Relaxed structures: LiNbO3

A uniaxial stress strained LiNbO3 along [11-20]. Positive strain is tensile. The atoms and the rest of the lattice relaxed, so that the only stress is the imposed one.

LiNbO3 (R3c), +0.8% uniaxial strain along [11-20], relaxed in PBE:
{"group": "Cc", "cell": {"a": 8.97, "b": 5.231, "c": 5.548, "beta": 122.78}, "sites": [["Li", "4a", 0.4686, 0.2511, 0.1555], ["Nb", "4a", 0.2509, 0.2514, 0.4985], ["O", "4a", 0.0152, 0.1284, 0.3113], ["O", "4a", 0.2105, 0.4325, 0.8106], ["O", "4a", 0.3329, 0.056, 0.3087]]}

LiNbO3 (R3c), +1.6% uniaxial strain along [11-20], relaxed in PBE:
{"group": "Cc", "cell": {"a": 8.953, "b": 5.273, "c": 5.546, "beta": 122.88}, "sites": [["Li", "4a", 0.469, 0.2519, 0.1559], ["Nb", "4a", 0.2522, 0.2527, 0.4984], ["O", "4a", 0.0148, 0.1306, 0.3124], ["O", "4a", 0.2106, 0.4335, 0.811], ["O", "4a", 0.3316, 0.0569, 0.3069]]}

LiNbO3 (R3c), +2.4% uniaxial strain along [11-20], relaxed in PBE:
{"group": "Cc", "cell": {"a": 8.936, "b": 5.315, "c": 5.545, "beta": 122.98}, "sites": [["Li", "4a", 0.4694, 0.2527, 0.1562], ["Nb", "4a", 0.2536, 0.2542, 0.4982], ["O", "4a", 0.0143, 0.1329, 0.3139], ["O", "4a", 0.2107, 0.4345, 0.8113], ["O", "4a", 0.3303, 0.058, 0.305]]}

LiNbO3 (R3c), +2.4% uniaxial strain along [11-20], other dimensions held, relaxed in PBE:
{"group": "Cc", "cell": {"a": 8.989, "b": 5.315, "c": 5.55, "beta": 122.68}, "sites": [["Li", "4a", 0.4685, 0.2514, 0.1548], ["Nb", "4a", 0.2517, 0.2528, 0.4978], ["O", "4a", 0.0154, 0.1346, 0.3131], ["O", "4a", 0.2125, 0.4353, 0.8123], ["O", "4a", 0.3301, 0.0564, 0.3065]]}
